Relaxed structures: ZnSnO3

In ZnSnO3, one Sn atom in 8 was replaced by Cr, Cd or Te. All runs used one cell of 40 atoms, in which the atoms and the lattice relaxed.

Cr substituting for Sn in ZnSnO3 (R-3), 1 in 8, spin-polarized, relaxed in HSE06:
{"group": "R3", "cell": {"a": 10.514, "c": 14.089}, "sites": [["Cr", "3a", 0, 0, 0.6542], ["O", "9b", 0.0026, 0.3503, 0.7481], ["O", "9b", 0.0036, 0.857, 0.7465], ["O", "9b", 0.0102, 0.1615, 0.5929], ["O", "9b", 0.0102, 0.8267, 0.0794], ["O", "9b", 0.0191, 0.6817, 0.5842], ["O", "9b", 0.154, 0.0031, 0.2526], ["O", "9b", 0.1596, 0.4775, 0.5844], ["O", "9b", 0.1691, 0.6826, 0.0807], ["Sn", "3a", 0, 0, 0.3498], ["Sn", "9b", 0.001, 0.5013, 0.6501], ["Sn", "9b", 0.006, 0.5021, 0.3491], ["Zn", "3a", 0, 0, 0.1345], ["Zn", "3a", 0, 0, 0.8618], ["Zn", "9b", 0.1674, 0.8287, 0.466], ["Zn", "9b", 0.1689, 0.339, 0.1992]]}

Cr substituting for Sn in ZnSnO3 (R-3), 1 in 8, spin-polarized, relaxed in PBEsol:
{"group": "R3", "cell": {"a": 10.541, "c": 13.987}, "sites": [["Cr", "3a", 0, 0, 0.6535], ["O", "9b", 0.001, 0.3499, 0.7495], ["O", "9b", 0.0021, 0.8572, 0.7475], ["O", "9b", 0.01, 0.1614, 0.5916], ["O", "9b", 0.0113, 0.8278, 0.0808], ["O", "9b", 0.0191, 0.683, 0.5826], ["O", "9b", 0.1529, 0.002, 0.251], ["O", "9b", 0.161, 0.4778, 0.5832], ["O", "9b", 0.1678, 0.6825, 0.082], ["Sn", "3a", 0, 0, 0.351], ["Sn", "9b", 0.001, 0.5014, 0.6488], ["Sn", "9b", 0.0064, 0.5023, 0.3503], ["Zn", "3a", 0, 0, 0.1345], ["Zn", "3a", 0, 0, 0.8621], ["Zn", "9b", 0.167, 0.8286, 0.4665], ["Zn", "9b", 0.1685, 0.3392, 0.1992]]}

Cr substituting for Sn in ZnSnO3 (R-3), 1 in 8, spin-polarized, relaxed in r2SCAN:
{"group": "R3", "cell": {"a": 10.529, "c": 14.023}, "sites": [["Cr", "3a", 0, 0, 0.6529], ["O", "9b", 0.0018, 0.3499, 0.7488], ["O", "9b", 0.0025, 0.8564, 0.7471], ["O", "9b", 0.0103, 0.1625, 0.5916], ["O", "9b", 0.0109, 0.8274, 0.0803], ["O", "9b", 0.0189, 0.6822, 0.5835], ["O", "9b", 0.1535, 0.0026, 0.2518], ["O", "9b", 0.1606, 0.4779, 0.5839], ["O", "9b", 0.1684, 0.6824, 0.0813], ["Sn", "3a", 0, 0, 0.3504], ["Sn", "9b", 0.0011, 0.5013, 0.6495], ["Sn", "9b", 0.0061, 0.5022, 0.3499], ["Zn", "3a", 0, 0, 0.1347], ["Zn", "3a", 0, 0, 0.8613], ["Zn", "9b", 0.167, 0.829, 0.4669], ["Zn", "9b", 0.1685, 0.3384, 0.1991]]}

Cr substituting for Sn in ZnSnO3 (R-3), 1 in 8, spin-polarized, relaxed in r2SCAN+rVV10:
{"group": "R3", "cell": {"a": 10.508, "c": 13.946}, "sites": [["Cr", "3a", 0, 0, 0.6527], ["O", "9b", 0.0016, 0.3499, 0.7491], ["O", "9b", 0.002, 0.8562, 0.7473], ["O", "9b", 0.0109, 0.163, 0.591], ["O", "9b", 0.0111, 0.8276, 0.0806], ["O", "9b", 0.0189, 0.6823, 0.5832], ["O", "9b", 0.1532, 0.0023, 0.2515], ["O", "9b", 0.1609, 0.478, 0.5837], ["O", "9b", 0.1684, 0.6828, 0.0816], ["Sn", "3a", 0, 0, 0.3509], ["Sn", "9b", 0.001, 0.5013, 0.649], ["Sn", "9b", 0.0061, 0.5023, 0.3503], ["Zn", "3a", 0, 0, 0.1348], ["Zn", "3a", 0, 0, 0.8616], ["Zn", "9b", 0.1668, 0.8293, 0.4672], ["Zn", "9b", 0.1685, 0.3386, 0.1989]]}

Cd substituting for Sn in ZnSnO3 (R-3), 1 in 8, spin-polarized, relaxed in HSE06:
{"group": "R3", "cell": {"a": 10.609, "c": 14.137}, "sites": [["Cd", "3a", 0, 0, 0.648], ["O", "9b", 0.0043, 0.846, 0.7511], ["O", "9b", 0.0059, 0.3508, 0.7468], ["O", "9b", 0.0141, 0.8294, 0.0814], ["O", "9b", 0.0163, 0.6783, 0.5871], ["O", "9b", 0.0206, 0.1915, 0.5817], ["O", "9b", 0.1533, 0.0048, 0.2528], ["O", "9b", 0.1638, 0.4838, 0.5866], ["O", "9b", 0.1723, 0.6857, 0.0809], ["Sn", "3a", 0, 0, 0.3499], ["Sn", "9b", 0.0002, 0.4989, 0.6506], ["Sn", "9b", 0.1655, 0.8317, 0.6832], ["Zn", "3a", 0, 0, 0.1346], ["Zn", "3a", 0, 0, 0.8606], ["Zn", "9b", 0.003, 0.5033, 0.8649], ["Zn", "9b", 0.0035, 0.5, 0.1351]]}

Cd substituting for Sn in ZnSnO3 (R-3), 1 in 8, spin-polarized, relaxed in PBEsol:
{"group": "R3", "cell": {"a": 10.625, "c": 14.04}, "sites": [["Cd", "3a", 0, 0, 0.6424], ["O", "9b", 0.0052, 0.3503, 0.748], ["O", "9b", 0.0147, 0.6786, 0.586], ["O", "9b", 0.0148, 0.8304, 0.0827], ["O", "9b", 0.0235, 0.1959, 0.5788], ["O", "9b", 0.1525, 0.0041, 0.2515], ["O", "9b", 0.1562, 0.1551, 0.7524], ["O", "9b", 0.1673, 0.4857, 0.5854], ["O", "9b", 0.1712, 0.686, 0.0827], ["Sn", "3a", 0, 0, 0.3512], ["Sn", "9b", 0.001, 0.4988, 0.6497], ["Sn", "9b", 0.002, 0.5032, 0.3517], ["Zn", "3a", 0, 0, 0.1345], ["Zn", "3a", 0, 0, 0.8561], ["Zn", "9b", 0.0019, 0.5008, 0.8657], ["Zn", "9b", 0.0037, 0.5005, 0.1374]]}

Cd substituting for Sn in ZnSnO3 (R-3), 1 in 8, spin-polarized, relaxed in r2SCAN:
{"group": "R3", "cell": {"a": 10.614, "c": 14.077}, "sites": [["Cd", "3a", 0, 0, 0.6441], ["O", "9b", 0.0008, 0.844, 0.7519], ["O", "9b", 0.0056, 0.3503, 0.7473], ["O", "9b", 0.0145, 0.8301, 0.0821], ["O", "9b", 0.0151, 0.6782, 0.5866], ["O", "9b", 0.0226, 0.195, 0.5797], ["O", "9b", 0.153, 0.0044, 0.2522], ["O", "9b", 0.1661, 0.4853, 0.586], ["O", "9b", 0.1717, 0.6858, 0.082], ["Sn", "3a", 0, 0, 0.3506], ["Sn", "9b", 0.0007, 0.4987, 0.6502], ["Sn", "9b", 0.001, 0.5025, 0.3509], ["Zn", "3a", 0, 0, 0.1348], ["Zn", "3a", 0, 0, 0.8573], ["Zn", "9b", 0.0023, 0.5018, 0.8652], ["Zn", "9b", 0.0035, 0.5001, 0.1369]]}

Cd substituting for Sn in ZnSnO3 (R-3), 1 in 8, spin-polarized, relaxed in r2SCAN+rVV10:
{"group": "R3", "cell": {"a": 10.592, "c": 13.995}, "sites": [["Cd", "3a", 0, 0, 0.6442], ["O", "9b", 0.0006, 0.8442, 0.752], ["O", "9b", 0.0054, 0.3504, 0.7477], ["O", "9b", 0.0147, 0.8302, 0.0823], ["O", "9b", 0.0153, 0.6785, 0.5861], ["O", "9b", 0.0224, 0.1947, 0.5797], ["O", "9b", 0.1527, 0.0041, 0.2519], ["O", "9b", 0.1661, 0.4851, 0.5856], ["O", "9b", 0.1715, 0.6858, 0.0823], ["Sn", "3a", 0, 0, 0.3512], ["Sn", "9b", 0.0007, 0.4988, 0.6497], ["Sn", "9b", 0.001, 0.5025, 0.3514], ["Zn", "3a", 0, 0, 0.1349], ["Zn", "3a", 0, 0, 0.8575], ["Zn", "9b", 0.0021, 0.5016, 0.8651], ["Zn", "9b", 0.0034, 0.5001, 0.1369]]}

Te substituting for Sn in ZnSnO3 (R-3), 1 in 8, relaxed in HSE06:
{"group": "R3", "cell": {"a": 10.668, "c": 14.094}, "sites": [["O", "9b", 0.0042, 0.8536, 0.742], ["O", "9b", 0.0076, 0.3546, 0.7477], ["O", "9b", 0.0127, 0.828, 0.0823], ["O", "9b", 0.0187, 0.6796, 0.5859], ["O", "9b", 0.0192, 0.2008, 0.584], ["O", "9b", 0.153, 0.0072, 0.2535], ["O", "9b", 0.1645, 0.4899, 0.5867], ["O", "9b", 0.1701, 0.6823, 0.0813], ["Sn", "3a", 0, 0, 0.351], ["Sn", "9b", 0.1663, 0.832, 0.9846], ["Sn", "9b", 0.168, 0.3384, 0.6818], ["Te", "3a", 0, 0, 0.6465], ["Zn", "3a", 0, 0, 0.1357], ["Zn", "3a", 0, 0, 0.8688], ["Zn", "9b", 0.0027, 0.4964, 0.1359], ["Zn", "9b", 0.0058, 0.5034, 0.8668]]}

Te substituting for Sn in ZnSnO3 (R-3), 1 in 8, relaxed in PBEsol:
{"group": "R3", "cell": {"a": 10.682, "c": 14.015}, "sites": [["O", "9b", 0.0034, 0.8515, 0.7458], ["O", "9b", 0.0056, 0.3529, 0.7488], ["O", "9b", 0.0148, 0.8302, 0.0835], ["O", "9b", 0.0181, 0.6804, 0.5849], ["O", "9b", 0.0191, 0.1972, 0.5827], ["O", "9b", 0.1517, 0.0049, 0.252], ["O", "9b", 0.1653, 0.4879, 0.5852], ["O", "9b", 0.1694, 0.6832, 0.0829], ["Sn", "3a", 0, 0, 0.352], ["Sn", "9b", 0.167, 0.8328, 0.9831], ["Sn", "9b", 0.1686, 0.3379, 0.6836], ["Te", "3a", 0, 0, 0.6444], ["Zn", "3a", 0, 0, 0.1359], ["Zn", "3a", 0, 0, 0.8671], ["Zn", "9b", 0.0005, 0.4973, 0.1354], ["Zn", "9b", 0.0047, 0.5031, 0.8657]]}

Te substituting for Sn in ZnSnO3 (R-3), 1 in 8, relaxed in r2SCAN:
{"group": "R3", "cell": {"a": 10.676, "c": 14.027}, "sites": [["O", "9b", 0.0036, 0.8527, 0.7435], ["O", "9b", 0.0067, 0.354, 0.7485], ["O", "9b", 0.0138, 0.8291, 0.0832], ["O", "9b", 0.0186, 0.68, 0.5853], ["O", "9b", 0.0187, 0.2002, 0.5837], ["O", "9b", 0.1523, 0.006, 0.2529], ["O", "9b", 0.1653, 0.4894, 0.5859], ["O", "9b", 0.1695, 0.6825, 0.0824], ["Sn", "3a", 0, 0, 0.3518], ["Sn", "9b", 0.1666, 0.8325, 0.9838], ["Sn", "9b", 0.1684, 0.3383, 0.6829], ["Te", "3a", 0, 0, 0.6439], ["Zn", "3a", 0, 0, 0.1362], ["Zn", "3a", 0, 0, 0.8667], ["Zn", "9b", 0.0009, 0.4963, 0.1356], ["Zn", "9b", 0.0056, 0.5037, 0.8661]]}

Te substituting for Sn in ZnSnO3 (R-3), 1 in 8, relaxed in r2SCAN+rVV10:
{"group": "R3", "cell": {"a": 10.654, "c": 13.936}, "sites": [["O", "9b", 0.0033, 0.8529, 0.7435], ["O", "9b", 0.0066, 0.3542, 0.7491], ["O", "9b", 0.014, 0.8294, 0.0835], ["O", "9b", 0.0183, 0.2003, 0.584], ["O", "9b", 0.0189, 0.6803, 0.5848], ["O", "9b", 0.152, 0.0058, 0.2527], ["O", "9b", 0.1655, 0.4893, 0.5855], ["O", "9b", 0.1691, 0.6824, 0.0829], ["Sn", "3a", 0, 0, 0.3525], ["Sn", "9b", 0.1667, 0.8326, 0.9833], ["Sn", "9b", 0.1684, 0.3383, 0.6835], ["Te", "3a", 0, 0, 0.6422], ["Zn", "3a", 0, 0, 0.1363], ["Zn", "3a", 0, 0, 0.8656], ["Zn", "9b", 0, 0.496, 0.1355], ["Zn", "9b", 0.0056, 0.504, 0.866]]}
